Computed properties of Ag4Zn (Immm)

The starting structure is a calculated one from the Alexandria database (agm003194921).

r2SCAN: meta-GGA DFT, gave the structure
HSE06: hybrid DFT, relaxed for itself
PBEsol: plane-wave DFT, relaxed for itself
PET-MAD-S 1.6: machine-learned potential, relaxed for itself

Computing times, on virtual CPUs of a shared AMD EPYC server
Method | k-points | One run
r2SCAN | 12×12×12 | 1.7 min on 1 CPU
PBEsol | 12×12×12 | 66 s on 1 CPU
r2SCAN (second run) | 12×12×12 | 59 s on 1 CPU
HSE06 | 10×10×10 | 38 s on 12 CPUs
PET-MAD-S 1.6 | n/a | under 1 s on 1 CPU
One run is the wall time to compute the 5-atom cell from scratch, at fixed geometry with those k-points, plus any analysis of its bands, orbitals and charges, which differs between methods.

HSE06 tends to make a metal's bands too wide and its moments too large, so a GGA is often nearer to measurement. The density of states is a broadened average over interpolated bands, and can be 20% or more from the value at the Fermi level itself.

The crystal is orthorhombic (Immm). Its primitive cell in JSON:
{"lattice_angstrom": [[-2.8592, 0.0, 0.0], [0.0, 4.0147, 0.0], [1.4296, -2.0074, -7.2522]], "species": ["Zn", "Ag", "Ag", "Ag", "Ag"], "fractional": [[0.0, 0.0, 0.0], [0.8013, 0.8013, 0.6026], [0.1987, 0.1987, 0.3974], [0.5961, 0.5961, 0.1922], [0.4039, 0.4039, 0.8078]]}

Property | r2SCAN | HSE06 | PBEsol | PET-MAD-S 1.6
Formation energy (eV/atom) | −0.002 | −0.022 | −0.021 | −0.008
Volume per atom (Å³) | 16.65 | 17.12 | 16.13 | 16.73
Bulk modulus (GPa) | n/a | n/a | 117 | 87
Density of states at E_F (states/eV per atom) | 0.28 | 0.23 | 0.29 | n/a
Shear modulus (GPa) | n/a | n/a | 26 | 26
Debye temperature from elasticity (K) | n/a | n/a | 214 | 212
Highest phonon at Γ (cm⁻¹) | 158 | 151 | 170 | 157

It has no band gap in r2SCAN. It has none in HSE06 either.

At 0 K, r2SCAN finds no imaginary vibration at the zone centre.